Crystal record: KV4Mn3O12 (P1)

The starting structure is that of NaV4Mn3O12 (R-3), with Na replaced by K.

Method
VASP relaxed the atoms and the lattice in PBE+U, with PBE PAW potentials (O, K_sv, V_pv, Mn_pv), a 520 eV cutoff, Gaussian smearing of 0.05 eV, U = 3.25 eV on V d, U = 3.9 eV on Mn d and 4×4×4 k-points along the computed cell's own vectors. r2SCAN was run once at that geometry, with no U, from the same starting spins. The spins are collinear and spin–orbit coupling is left out, so no moment has an orbital part. An atom's moment is the part within a sphere round it, so the atoms' moments needn't add up to the cell's. In a test, such moments on V to Ni lay typically 0.2 to 0.4 μB from measured ordered moments. In a test, a search of spin orders like the one below ended with antiparallel spins for three in four known antiferromagnets, and with parallel ones for seven in eight ferromagnets.

Computing times, on virtual CPUs of a shared Intel Xeon server
Method | k-points | Work | Runs | Total CPU time
PBE+U (VASP) | 4×4×4 | 1 cell of 20 atoms, relaxed | 38 | 44 h
r2SCAN (VASP) | 4×4×4 | 1 cell of 20 atoms, fixed geometry | 1 | 2 h
A total includes any relaxation, mostly from another method's geometry, and further runs for band edges, spin states, other properties or references, whose cells and meshes can differ.

In a metal, r2SCAN tends to overstate moments. The PBE+U formation energy is against the pure elements, each relaxed by the same method but with no U on V or Mn. It includes the fitted corrections of Wang et al. (2021) that the Materials Project uses: −0.687 eV for each O, −1.700 eV for each V and −1.668 eV for each Mn. In a test on known compounds, such values lay typically 0.05 eV per atom from measured enthalpies, and over 0.18 in one case of ten. It doesn't show whether the crystal is stable against other compounds.

Structure
The crystal is triclinic, P1 (No. 1), with a = 6.490 Å, b = 6.528 Å, c = 6.540 Å, α = 110.8°, β = 109.2°, γ = 108.2°. These and the sites are of the conventional cell, and the computed one has 20 atoms.

Element | Site | Position | Spin moment in PBE+U (μB) | Spin moment in r2SCAN (μB)
O | 1a | 0.1739, 0.6807, 0.8704 | −0.06 | −0.04
O | 1a | 0.8187, 0.6909, 0.5035 | −0.04 | −0.02
O | 1a | 0.1842, 0.3141, 0.5035 | −0.04 | −0.02
O | 1a | 0.8228, 0.3218, 0.1303 | −0.06 | −0.04
O | 1a | 0.1092, 0.8184, 0.3058 | −0.06 | −0.06
O | 1a | 0.4982, 0.2070, 0.3173 | −0.07 | −0.07
O | 1a | 0.5009, 0.7985, 0.6856 | −0.05 | −0.05
O | 1a | 0.8896, 0.1880, 0.6997 | −0.04 | −0.05
O | 1a | 0.6904, 0.5082, 0.8254 | −0.07 | −0.06
O | 1a | 0.6787, 0.8769, 0.1948 | −0.05 | −0.02
O | 1a | 0.3149, 0.1350, 0.8208 | −0.07 | −0.07
O | 1a | 0.3119, 0.5109, 0.1888 | −0.05 | −0.01
K | 1a | 0.9997, 0.0037, 0.0034 | 0.00 | 0.00
V | 1a | 0.9915, 0.4945, 0.9924 | 1.18 | 1.25
V | 1a | 0.4987, 0.0034, 0.9975 | 1.79 | 1.63
V | 1a | 0.5016, 0.4996, 0.5065 | 1.22 | 1.28
V | 1a | 0.0093, 0.0025, 0.5043 | 1.18 | 1.26
Mn | 1a | 0.9999, 0.5016, 0.5010 | 4.02 | 3.93
Mn | 1a | 0.4999, 0.9678, 0.4657 | 4.51 | 4.31
Mn | 1a | 0.4999, 0.5053, 0.0063 | 4.06 | 3.98

Results
Net spin moment of the 20-atom cell: PBE+U gives 18.00 μB, r2SCAN gives 18.00 μB
Formation energy: PBE+U gives −2.297 eV/atom
Volume: PBE+U gives 10.69 Å³ per atom

In PBE+U the state given has parallel spins, and no gap or one of under 0.1 eV. Its spins started with sizes of 3 μB on V and 5 μB on Mn. The crystal was first relaxed from a start with parallel spins, and two other patterns of signs were then tried at that geometry. The first state was taken further. The nearest other had antiparallel spins that don't cancel, with a net moment of 6.00 μB for this cell, and lay 26 meV per atom of Mn or V above it. An order that wasn't tried may lie lower. While the symmetry was kept, the lowest of these states had partly filled d levels and no gap. So it was relaxed again with no symmetry, which lets the d orbitals fill otherwise. That lowered it by 15 meV per atom, and gave the structure and values here. The orders weren't compared again. Any distortions of under 0.02 Å were then averaged out. The crystal started in the space group R-3 and ended in P1. That change may belong to this one state at 0 K, and need not be seen in a sample.